Relaxed structures: VW

Films of VW were cut with (001), (100), (110) or (101) faces. Each has the bulk's composition, and bare surfaces. Indices refer to the conventional cell of the ordered crystal (P4/nmm). On the cubic axes of the simpler crystal in which V and W aren't told apart, (001) is of the type {100}, (100) is of the type {100}, (110) is of the type {110} and (101) is of the type {210}. The in-plane lattice was held at the bulk's, and all atoms relaxed.

VW (P4/nmm), relaxed in r2SCAN:
{"group": "P4/nmm", "origin": 2, "cell": {"a": 3.082, "c": 6.124}, "sites": [["V", "2c", 0.25, 0.25, 0.8792], ["W", "2c", 0.25, 0.25, 0.3693]]}

VW (P4/nmm), relaxed in PBEsol:
{"group": "P4/nmm", "origin": 2, "cell": {"a": 3.062, "c": 6.091}, "sites": [["V", "2c", 0.25, 0.25, 0.8798], ["W", "2c", 0.25, 0.25, 0.3687]]}

The (001) surface of VW (P4/nmm), 12.2 Å film, relaxed in r2SCAN:
8
Lattice="3.0816 0 0 0 3.0816 0 0 0 23.5856" pbc="T T F"
W 1.541 0 6.669
V 0 1.541 7.964
V 1.541 0 9.468
W 0 1.541 11.003
W 1.541 0 12.583
V 0 1.541 14.117
V 1.541 0 15.622
W 0 1.541 16.917

The (001) surface of VW (P4/nmm), 12.2 Å film, relaxed in PBEsol:
8
Lattice="3.0621 0 0 0 3.0621 0 0 0 23.5856" pbc="T T F"
W 1.531 0 6.678
V 0 1.531 7.988
V 1.531 0 9.474
W 0 1.531 11.007
W 1.531 0 12.578
V 0 1.531 14.112
V 1.531 0 15.598
W 0 1.531 16.908

The (100) surface of VW (P4/nmm), 9.2 Å film, relaxed in r2SCAN:
12
Lattice="3.0816 0 0 0 6.1241 0 0 0 20.6573" pbc="T T F"
W 0 2.06 6.592
V 0 5.601 6.641
W 1.541 3.825 7.935
V 1.541 0.727 8.112
V 0 5.334 9.515
W 0 2.274 9.561
V 1.541 0.79 11.142
W 1.541 3.85 11.096
V 0 5.397 12.545
W 0 2.299 12.722
V 1.541 0.524 14.017
W 1.541 4.064 14.065

The (100) surface of VW (P4/nmm), 9.2 Å film, relaxed in PBEsol:
12
Lattice="3.0621 0 0 0 6.0908 0 0 0 20.6573" pbc="T T F"
W 0 2.046 6.611
V 0 5.553 6.658
W 1.531 3.807 7.947
V 1.531 0.713 8.126
V 0 5.311 9.518
W 0 2.256 9.563
V 1.531 0.78 11.139
W 1.531 3.835 11.094
V 0 5.377 12.532
W 0 2.284 12.71
V 1.531 0.538 13.999
W 1.531 4.045 14.047

The (110) surface of VW (P4/nmm), 8.7 Å film, relaxed in r2SCAN:
16
Lattice="6.1241 0 0 0 4.358 0 0 0 19.4975" pbc="T T F"
W 3.845 1.09 6.52
W 2.279 3.269 6.52
V 0.747 1.09 6.586
V 5.377 3.269 6.586
W 2.265 1.09 8.65
W 3.859 3.269 8.65
V 5.385 1.09 8.654
V 0.739 3.269 8.654
V 0.739 1.09 10.843
W 3.859 1.09 10.848
W 2.265 3.269 10.848
V 5.385 3.269 10.843
V 5.377 1.09 12.912
V 0.747 3.269 12.912
W 2.279 1.09 12.977
W 3.845 3.269 12.977

The (110) surface of VW (P4/nmm), 8.7 Å film, relaxed in PBEsol:
16
Lattice="6.0908 0 0 0 4.3305 0 0 0 19.4975" pbc="T T F"
W 3.828 1.083 6.539
W 2.263 3.248 6.539
V 0.739 1.083 6.604
V 5.351 3.248 6.604
W 2.249 1.083 8.658
V 5.359 1.083 8.658
V 0.731 3.248 8.658
W 3.842 3.248 8.658
V 0.731 1.083 10.839
W 3.842 1.083 10.84
W 2.249 3.248 10.84
V 5.359 3.248 10.839
V 5.351 1.083 12.893
V 0.739 3.248 12.893
W 2.263 1.083 12.959
W 3.828 3.248 12.959

The (101) surface of VW (P4/nmm), 8.2 Å film, relaxed in r2SCAN:
12
Lattice="6.8557 0 0 0 3.0816 0 0 0 20.4996" pbc="T T F"
V 4.787 1.541 6.767
W 2.795 0 7.194
W 0.704 1.541 7.792
V 5.431 0 8.545
V 3.42 1.541 9.237
W 1.358 0 9.882
W 6.129 1.541 10.618
V 4.067 0 11.262
V 2.056 1.541 11.954
W 6.783 0 12.707
W 4.692 1.541 13.306
V 2.7 0 13.732

The (101) surface of VW (P4/nmm), 8.2 Å film, relaxed in PBEsol:
12
Lattice="6.8172 0 0 0 3.0621 0 0 0 20.4996" pbc="T T F"
V 4.761 1.531 6.787
W 2.78 0 7.209
W 0.69 1.531 7.803
V 5.396 0 8.557
V 3.402 1.531 9.242
W 1.354 0 9.887
W 6.091 1.531 10.613
V 4.044 0 11.257
V 2.05 1.531 11.943
W 6.756 0 12.696
W 4.666 1.531 13.291
V 2.685 0 13.713
